Trigonal Ta4Pb4C5Ge3 from first principles

This crystal was modelled from Sn4Si4C5Ge3 (P3m1; itself made from SiC by substitution) by replacing Si by Pb, then replacing Sn by Ta.

VASP relaxed the cell in rev-vdW-DF2, with PBE PAW potentials (C, Ge_d, Ta_pv, Pb_d), a 520 eV cutoff, Gaussian smearing of 0.1 eV. That geometry also served for r2SCAN (VASP).

Computing times, on virtual CPUs of a shared server
Method | k-points | One run
rev-vdW-DF2 (VASP) | 10×10×1 | 3.2 min on 16 CPUs
r2SCAN (VASP) | 10×10×1 | 18 min on 4 CPUs
One run is the wall time to compute the 16-atom cell from scratch, at fixed geometry with those k-points, plus any analysis of its bands, orbitals and charges, which differs between methods.

A machine-learned potential finds that this structure, once disturbed, distorts and gains at least 252 meV per atom. The density of states is a broadened average over interpolated bands, and can be 20% or more from the value at the Fermi level itself. The formation energy's elemental references include diamond-cubic C.

The crystal is trigonal (P3m1). Its primitive cell in POSCAR format:
Ta4Pb4C5Ge3
1.0
3.6239 0 0
-1.8119 3.1384 0
0 0 27.8841
C Pb Ge Ta
5 4 3 4
Direct
0.6667 0.3333 0.0562
0.3333 0.6667 0.7419
0.6667 0.3333 0.6648
0.3333 0.6667 0.9435
0.6667 0.3333 0.8265
0.3333 0.6667 0.0875
0.6667 0.3333 0.5618
0.3333 0.6667 0.8615
0.6667 0.3333 0.9742
0.3333 0.6667 0.1872
0.3333 0.6667 0.4733
0.6667 0.3333 0.3298
0.6667 0.3333 0.2391
0.3333 0.6667 0.3833
0.3333 0.6667 0.6676
0.6667 0.3333 0.7515

In rev-vdW-DF2 it is unstable against its elements.

Formation energy (eV/atom): rev-vdW-DF2 gives 0.817
Volume per atom (Å³): rev-vdW-DF2 gives 19.82
Density of states within 0.4 eV of E_F (states/eV per atom): rev-vdW-DF2 gives 0.54, r2SCAN gives 0.48

It has no band gap in rev-vdW-DF2, and the states at the Fermi level are mainly Ta d.